Tetragonal FeRu4Zn from first principles

This crystal was derived from FeIr4Zn (P4/mmm) by replacing Ir by Co, then replacing Co by Ru.

VASP relaxed the cell in r2SCAN, with PBE PAW potentials (Fe, Zn, Ru_pv), a 450 eV cutoff, Gaussian smearing of 0.1 eV. A copy was also relaxed with PBEsol (VASP).

Computing times, on virtual CPUs of a shared Intel Xeon server
Method | k-points | One run
r2SCAN (VASP) | 9×9×3 | not given
PBEsol (VASP) | 9×9×3 | not given
revTPSS (VASP) | 9×9×3 | not given
PBEsol+DMFT (w2dynamics) | 18×18×4 | 21 min on 8 CPUs
One run is the wall time to compute the 12-atom cell from scratch, at fixed geometry with those k-points, plus any analysis of its bands, orbitals and charges, which differs between methods. DMFT's k-points and times are for primitive cells, which can have fewer atoms, and one run covers its bands and all the iterations of its loop.

r2SCAN tends to overstate a metal's moments. Optical values are for the mean permittivity over polarisations, from direct transitions, broadened by 0.1 eV or more, and lack excitons, local fields and phonons. They have a k-mesh of their own (12×12×4), which can leave them a few per cent off. Free electrons have Gaussian fillings of 0.2 eV here, and an assumed damping of 0.1 eV. In tests on known metals, the reflectance of orange or red light was typically 5 points off, but up to 30 in coloured ones such as copper and gold. Bulk FeRu4Zn was computed with one antiparallel order, which can lower its symmetry. At its relaxed geometry under PBEsol, the parallel order ends about 170 meV per magnetic atom higher, and no other order was tried. That test may not hold for r2SCAN, which finds much larger moments.

The crystal is tetragonal (P4/mmm). Its 12-atom cell in JSON:
{"lattice_angstrom": [[-2.733, -2.733, 0.0], [-2.733, 2.733, 0.0], [0.0, 0.0, -10.7892]], "species": ["Fe", "Fe", "Zn", "Zn", "Ru", "Ru", "Ru", "Ru", "Ru", "Ru", "Ru", "Ru"], "fractional": [[0.0, 0.0, 0.0], [0.5, 0.5, 0.0], [0.5, 0.0, 0.5], [0.0, 0.5, 0.5], [0.0, 0.0, 0.6735], [0.0, 0.0, 0.3265], [0.5, 0.0, 0.8332], [0.5, 0.0, 0.1668], [0.5, 0.5, 0.6735], [0.5, 0.5, 0.3265], [0.0, 0.5, 0.8332], [0.0, 0.5, 0.1668]]}

Method | Formation energy (eV/atom) | Volume per atom (Å³) | Reflectance at 589 nm (%) | Refractive index at 589 nm
r2SCAN | 0.062 | 13.43 | 67.2 | 4.17
PBEsol | 0.085 | 13.04 | 69.7 | 3.93

It has no band gap in r2SCAN, and the states at the Fermi level are mainly Ru d. The machine-learned potential SevenNet-0 has no result, as it relaxes the crystal to another structure. Dynamical mean-field theory (PBEsol+DMFT in w2dynamics; U = 6.6 eV and J = 0.82 eV on Fe d; U = 4.7 eV and J = 0.62 eV on Ru d) describes the paramagnet at 600 K. Such results depend on U and J. The paramagnet is a metal whose quasiparticles are damped, so its mass enhancement is rough. It has a mass enhancement of 2.5 and unscreened d moments of up to 2.0 μB.

In r2SCAN it is unstable against its elements.